Cubic BaPt4Zn from first principles

BaPt4Zn was built from BaPt4In (F-43m) by replacing In by Zn.

We optimised the atoms and lattice with plane-wave r2SCAN in our DFT code, keeping the symmetry. For comparison we relaxed it with the hybrid HSE06 (our DFT code), PBEsol (our DFT code) and the hybrid HSE12s+SOC (our DFT code).

Computing times, on virtual CPUs of a shared AMD EPYC server
Method | k-points | One run
r2SCAN (our DFT code) | 8×8×8 | 33 s on 1 CPU
r2SCAN (VASP) | 8×8×8 | not given
PBEsol (our DFT code) | 8×8×8 | 24 s on 1 CPU
rSCAN (VASP) | 8×8×8 | not given
MS-PBEl (VASP) | 8×8×8 | not given
HSE12s+SOC (our DFT code) | 7×7×7 | 2.1 min on 16 CPUs
HSE06 (our DFT code) | 7×7×7 | 40 s on 6 CPUs
One run is the wall time to compute the 6-atom cell from scratch, at fixed geometry with those k-points, plus any analysis of its bands, orbitals and charges, which differs between methods.

A machine-learned potential finds that this structure, once disturbed, distorts and gains at least 57 meV per atom. HSE06 tends to make a metal's bands too wide and its moments too large, so a GGA is often nearer to measurement. HSE12s+SOC tends to make a metal's bands too wide and its moments too large, so a GGA is often nearer to measurement. HSE12s is a refit of the screened hybrid HSE06, with more exact exchange of half the range. The density of states is a broadened average over interpolated bands, and can be 20% or more from the value at the Fermi level itself.

The crystal is cubic (F-43m). Its primitive cell in POSCAR format:
BaPt4Zn
1.0
0 3.8581 3.8581
3.8581 0 3.8581
3.8581 3.8581 0
Zn Ba Pt
1 1 4
Direct
0.75 0.75 0.75
0 0 0
0.376 0.872 0.376
0.376 0.376 0.872
0.376 0.376 0.376
0.872 0.376 0.376

Property | r2SCAN | HSE06 | PBEsol | HSE12s+SOC
Formation energy (eV/atom) | −0.454 | −0.512 | −0.385 | n/a
Volume per atom (Å³) | 19.14 | 19.04 | 18.63 | 18.95
Density of states at E_F (states/eV per atom) | 0.63 | 0.42 | 0.70 | 0.47
Highest phonon at Γ (cm⁻¹) | n/a | 208 | 216 | n/a

It has no band gap in r2SCAN, and the states at the Fermi level are mainly Pt d. It has none in HSE12s+SOC or HSE06 either.

At 0 K, PBEsol finds it unstable against strain.